Crystal record: Zr7W6O30 (P3)

Zr7W6O30 was modelled from Ti7W6O30 (P3) by replacing Ti by Zr.

The DFT code relaxed the cell in r2SCAN, with the DFT code's soft PAW datasets, plane waves to 500 eV, Gaussian smearing of 0.1 eV. A copy was also relaxed with the hybrid HSE06.

Computing times, on virtual CPUs of a shared Intel Xeon server
Method | k-points | One run
r2SCAN | 7×7×1 | 2.5 min on 2 CPUs
r2SCAN+rVV10 | 7×7×1 | 3 min on 2 CPUs
HSE06 | 7×7×1 | 4.2 min on 16 CPUs
One run is the wall time to compute the 43-atom cell from scratch, at fixed geometry with those k-points, plus any analysis of its bands, orbitals and charges, which differs between methods.

HSE06 tends to make a metal's bands too wide and its moments too large, so a GGA is often nearer to measurement. The density of states is a broadened average over interpolated bands, and can be 20% or more from the value at the Fermi level itself.

Property | r2SCAN | HSE06
Formation energy (eV/atom) | −2.863 | −2.691
Volume per atom (Å³) | 13.89 | 13.87
Density of states within 0.4 eV of E_F (states/eV per atom) | 0.19 | 0.15

It has no band gap in r2SCAN, and the states at the Fermi level are mainly W d. It has none in HSE06 either.

At 0 K, r2SCAN finds no imaginary vibration at the zone centre, though the machine-learned potential MACE-MPA-0 finds it unstable, with imaginary vibration at the zone centre (down to 33i cm⁻¹).

The crystal is trigonal, P3 (No. 143), with a = 5.455 Å, c = 23.186 Å. Its sites are O 3d (0.3374, 0.0991, 0.1565), 3d (0.3315, 0.1317, 0.5469), 3d (0.1203, 0.3610, 0.3507), 3d (0.3707, 0.0282, 0.7455), 3d (0.0929, 0.3667, 0.9487), 3d (0.6262, 0.0269, 0.8398), 3d (0.0018, 0.5344, 0.4526), 3d (0.2146, 0.3031, 0.6488), 3d (0.3618, 0.3293, 0.2528), 3d (0.2252, 0.2990, 0.0568); Zr 1b (1/3, 2/3, 0.2826), 1b (1/3, 2/3, 0.0184), 1b (1/3, 2/3, 0.8854), 1a (0, 0, 0.9847), 1a (0, 0, 0.7177), 1b (1/3, 2/3, 0.6891), 1a (0, 0, 0.3091); W 1b (1/3, 2/3, 0.4129), 1a (0, 0, 0.1164), 1a (0, 0, 0.5865), 1c (2/3, 1/3, 0.2002), 1c (2/3, 1/3, 0.4997), 1c (2/3, 1/3, 0.8000).